Relaxed structures: GaVO4

Films of GaVO4 with (110) faces were cut to different thicknesses. Each has the bulk's composition, and bare surfaces. Indices refer to the conventional cell of the ordered crystal (Cmcm). The in-plane lattice was held at the bulk's, and all atoms relaxed.

GaVO4 (Cmcm), relaxed in r2SCAN+rVV10:
{"group": "Cmcm", "cell": {"a": 5.571, "b": 8.136, "c": 5.984}, "sites": [["Ga", "4a", 0, 0, 0], ["O", "8f", 0, 0.2396, 0.5275], ["O", "8g", 0.2338, 0.0186, 0.25], ["V", "4c", 0, 0.3595, 0.75]]}

The (110) surface of GaVO4 (Cmcm), 4.6 Å film, relaxed in HSE06:
12
Lattice="6.0429 0 0 0 4.9666 0 0 0 16.3026" pbc="T T F"
O 3.157 0.142 7.003
O 5.907 0.142 7.003
O 1.511 2.807 7.273
O 4.532 2.767 7.373
V 4.532 4.53 7.744
Ga 0 1.83 8.151
Ga 3.021 1.83 8.151
V 1.511 4.096 8.558
O 1.511 0.892 8.929
O 4.532 0.853 9.03
O 0.136 3.517 9.299
O 2.886 3.517 9.299

The (110) surface of GaVO4 (Cmcm), 4.6 Å film, relaxed in PBEsol:
12
Lattice="6.0285 0 0 0 4.961 0 0 0 16.3026" pbc="T T F"
O 3.11 0.103 7.052
O 5.933 0.103 7.052
O 1.507 2.774 7.236
O 4.521 2.742 7.326
V 4.521 4.494 7.807
Ga 0 1.828 8.151
Ga 3.014 1.828 8.151
V 1.507 4.122 8.496
O 1.507 0.914 8.977
O 4.521 0.881 9.067
O 0.096 3.552 9.251
O 2.919 3.552 9.251

The (110) surface of GaVO4 (Cmcm), 4.6 Å film, relaxed in r2SCAN:
12
Lattice="6.0168 0 0 0 4.9553 0 0 0 16.3026" pbc="T T F"
O 3.104 0.117 7.049
O 5.921 0.117 7.049
O 1.504 2.771 7.25
O 4.513 2.74 7.324
V 4.513 4.489 7.79
Ga 0 1.825 8.151
Ga 3.008 1.825 8.151
V 1.504 4.117 8.512
O 1.504 0.911 8.979
O 4.513 0.88 9.053
O 0.096 3.534 9.254
O 2.912 3.534 9.254

The (110) surface of GaVO4 (Cmcm), 4.6 Å film, relaxed in r2SCAN+rVV10:
12
Lattice="5.9839 0 0 0 4.9305 0 0 0 16.3026" pbc="T T F"
O 3.074 0.11 7.057
O 5.901 0.11 7.057
O 1.496 2.754 7.246
O 4.488 2.719 7.305
V 4.488 4.458 7.796
Ga 0 1.816 8.151
Ga 2.992 1.816 8.151
V 1.496 4.105 8.507
O 1.496 0.913 8.997
O 4.488 0.879 9.057
O 0.082 3.522 9.246
O 2.909 3.522 9.246

The (110) surface of GaVO4 (Cmcm), 9.2 Å film, relaxed in HSE06:
24
Lattice="6.0429 0 0 0 4.9666 0 0 0 20.9147" pbc="T T F"
V 4.532 4.351 6.557
O 3.219 0.226 6.918
O 5.845 0.226 6.918
O 1.511 2.374 7.108
O 4.532 2.738 7.085
Ga 0.1 1.918 8.169
Ga 2.921 1.918 8.169
O 4.532 1.309 9.176
O 1.511 0.925 9.284
O 0.183 3.519 9.323
O 2.838 3.519 9.323
V 1.511 4.274 9.919
V 4.532 1.215 10.995
O 3.205 1.97 11.591
O 5.86 1.97 11.591
O 4.532 4.564 11.631
O 1.511 4.18 11.738
Ga 3.122 3.571 12.745
Ga 5.943 3.571 12.745
O 1.511 2.751 13.83
O 4.532 3.115 13.806
O 0.198 0.297 13.997
O 2.824 0.297 13.997
V 1.511 1.138 14.358

The (110) surface of GaVO4 (Cmcm), 9.2 Å film, relaxed in PBEsol:
24
Lattice="6.0285 0 0 0 4.961 0 0 0 20.9147" pbc="T T F"
V 4.521 4.364 6.563
O 3.191 0.251 6.936
O 5.852 0.251 6.936
O 1.507 2.397 7.085
O 4.521 2.736 7.09
Ga 0.095 1.923 8.164
Ga 2.919 1.923 8.164
O 4.521 1.292 9.174
O 1.507 0.953 9.28
O 0.165 3.523 9.318
O 2.85 3.523 9.318
V 1.507 4.284 9.921
V 4.521 1.199 10.994
O 3.179 1.96 11.596
O 5.864 1.96 11.596
O 4.521 4.53 11.635
O 1.507 4.191 11.741
Ga 3.11 3.56 12.751
Ga 5.933 3.56 12.751
O 1.507 2.747 13.825
O 4.521 3.086 13.83
O 0.176 0.271 13.978
O 2.838 0.271 13.978
V 1.507 1.118 14.352

The (110) surface of GaVO4 (Cmcm), 9.2 Å film, relaxed in r2SCAN:
24
Lattice="6.0168 0 0 0 4.9553 0 0 0 20.9147" pbc="T T F"
V 4.513 4.37 6.588
O 3.18 0.265 6.934
O 5.846 0.265 6.934
O 1.504 2.414 7.099
O 4.513 2.738 7.097
Ga 0.096 1.927 8.164
Ga 2.913 1.927 8.164
O 4.513 1.289 9.175
O 1.504 0.953 9.275
O 0.16 3.521 9.32
O 2.848 3.521 9.32
V 1.504 4.281 9.919
V 4.513 1.196 10.996
O 3.168 1.955 11.595
O 5.857 1.955 11.595
O 4.513 4.524 11.64
O 1.504 4.188 11.739
Ga 3.104 3.549 12.751
Ga 5.921 3.549 12.751
O 1.504 2.739 13.818
O 4.513 3.062 13.815
O 0.171 0.256 13.981
O 2.837 0.256 13.981
V 1.504 1.106 14.326

The (110) surface of GaVO4 (Cmcm), 9.2 Å film, relaxed in r2SCAN+rVV10:
24
Lattice="5.9839 0 0 0 4.9305 0 0 0 20.9147" pbc="T T F"
V 4.488 4.352 6.587
O 3.154 0.266 6.943
O 5.822 0.266 6.943
O 1.496 2.424 7.1
O 4.488 2.721 7.098
Ga 0.094 1.926 8.167
Ga 2.898 1.926 8.167
O 4.488 1.276 9.175
O 1.496 0.966 9.281
O 0.148 3.516 9.326
O 2.844 3.516 9.326
V 1.496 4.27 9.924
V 4.488 1.179 10.991
O 3.14 1.933 11.589
O 5.836 1.933 11.589
O 4.488 4.483 11.634
O 1.496 4.173 11.739
Ga 3.086 3.523 12.747
Ga 5.89 3.523 12.747
O 1.496 2.728 13.816
O 4.488 3.026 13.814
O 0.162 0.253 13.972
O 2.83 0.253 13.972
V 1.496 1.097 14.327

The (110) surface of GaVO4 (Cmcm), 13.8 Å film, relaxed in HSE06:
36
Lattice="6.0429 0 0 0 4.9666 0 0 0 25.5268" pbc="T T F"
V 4.532 4.337 6.582
O 3.222 0.216 6.939
O 5.842 0.216 6.939
O 1.511 2.363 7.1
O 4.532 2.716 7.099
Ga 0.098 1.918 8.173
Ga 2.924 1.918 8.173
O 4.532 1.308 9.236
O 1.511 0.946 9.274
O 0.168 3.527 9.296
O 2.854 3.527 9.296
V 1.511 4.281 9.864
V 4.532 1.243 11.059
O 3.234 2.045 11.636
O 5.831 2.045 11.636
O 1.511 4.229 11.647
O 4.532 4.579 11.765
Ga 0 3.659 12.763
Ga 3.021 3.659 12.763
O 1.511 2.74 13.762
O 0.212 0.307 13.89
O 2.809 0.307 13.89
O 4.532 3.09 13.88
V 1.511 1.109 14.468
V 4.532 3.038 15.663
O 3.189 3.792 16.231
O 5.875 3.792 16.231
O 1.511 1.044 16.291
O 4.532 1.406 16.253
Ga 3.119 0.434 17.353
Ga 5.945 0.434 17.353
O 1.511 4.603 18.428
O 4.532 4.955 18.426
O 0.201 2.136 18.588
O 2.821 2.136 18.588
V 1.511 2.981 18.945

The (110) surface of GaVO4 (Cmcm), 13.8 Å film, relaxed in PBEsol:
36
Lattice="6.0285 0 0 0 4.961 0 0 0 25.5268" pbc="T T F"
V 4.521 4.366 6.589
O 3.192 0.258 6.953
O 5.85 0.258 6.953
O 1.507 2.399 7.075
O 4.521 2.727 7.099
Ga 0.092 1.936 8.165
Ga 2.922 1.936 8.165
O 4.521 1.306 9.228
O 1.507 0.987 9.271
O 0.149 3.546 9.289
O 2.866 3.546 9.289
V 1.507 4.304 9.865
V 4.521 1.238 11.051
O 3.204 2.045 11.632
O 5.839 2.045 11.632
O 1.507 4.252 11.653
O 4.521 4.56 11.758
Ga 0 3.655 12.763
Ga 3.014 3.655 12.763
O 1.507 2.751 13.769
O 0.19 0.305 13.895
O 2.824 0.305 13.895
O 4.521 3.058 13.874
V 1.507 1.111 14.476
V 4.521 3.006 15.662
O 3.163 3.765 16.238
O 5.88 3.765 16.238
O 1.507 1.044 16.299
O 4.521 1.362 16.256
Ga 3.107 0.413 17.362
Ga 5.936 0.413 17.362
O 1.507 4.583 18.428
O 4.521 4.912 18.452
O 0.178 2.091 18.574
O 2.836 2.091 18.574
V 1.507 2.944 18.938

The (110) surface of GaVO4 (Cmcm), 13.8 Å film, relaxed in r2SCAN:
36
Lattice="6.0168 0 0 0 4.9553 0 0 0 25.5268" pbc="T T F"
V 4.513 4.375 6.616
O 3.181 0.275 6.953
O 5.844 0.275 6.953
O 1.504 2.421 7.092
O 4.513 2.732 7.106
Ga 0.093 1.943 8.166
Ga 2.915 1.943 8.166
O 4.513 1.306 9.23
O 1.504 0.99 9.268
O 0.144 3.547 9.292
O 2.864 3.547 9.292
V 1.504 4.304 9.864
V 4.513 1.239 11.054
O 3.196 2.044 11.634
O 5.83 2.044 11.634
O 1.504 4.248 11.653
O 4.513 4.554 11.76
Ga 0 3.651 12.763
Ga 3.008 3.651 12.763
O 1.504 2.748 13.767
O 0.187 0.303 13.893
O 2.821 0.303 13.893
O 4.513 3.054 13.874
V 1.504 1.107 14.473
V 4.513 2.998 15.662
O 3.152 3.755 16.235
O 5.873 3.755 16.235
O 1.504 1.041 16.297
O 4.513 1.356 16.259
Ga 3.101 0.404 17.361
Ga 5.924 0.404 17.361
O 1.504 4.57 18.421
O 4.513 4.881 18.435
O 0.173 2.071 18.574
O 2.836 2.071 18.574
V 1.504 2.927 18.91

The (110) surface of GaVO4 (Cmcm), 13.8 Å film, relaxed in r2SCAN+rVV10:
36
Lattice="5.9839 0 0 0 4.9305 0 0 0 25.5268" pbc="T T F"
V 4.488 4.363 6.622
O 3.155 0.282 6.967
O 5.821 0.282 6.967
O 1.496 2.437 7.099
O 4.488 2.721 7.112
Ga 0.091 1.948 8.175
Ga 2.901 1.948 8.175
O 4.488 1.3 9.233
O 1.496 1.01 9.281
O 0.131 3.548 9.304
O 2.861 3.548 9.304
V 1.496 4.299 9.875
V 4.488 1.23 11.053
O 3.167 2.029 11.632
O 5.809 2.029 11.632
O 1.496 4.245 11.659
O 4.488 4.522 11.757
Ga 0 3.633 12.763
Ga 2.992 3.633 12.763
O 1.496 2.743 13.77
O 0.175 0.306 13.895
O 2.817 0.306 13.895
O 4.488 3.021 13.868
V 1.496 1.105 14.474
V 4.488 2.967 15.652
O 4.488 1.325 16.246
O 3.123 3.718 16.222
O 5.853 3.718 16.222
O 1.496 1.035 16.294
Ga 3.083 0.387 17.352
Ga 5.893 0.387 17.352
O 1.496 4.544 18.415
O 4.488 4.829 18.428
O 0.163 2.053 18.56
O 2.829 2.053 18.56
V 1.496 2.903 18.904
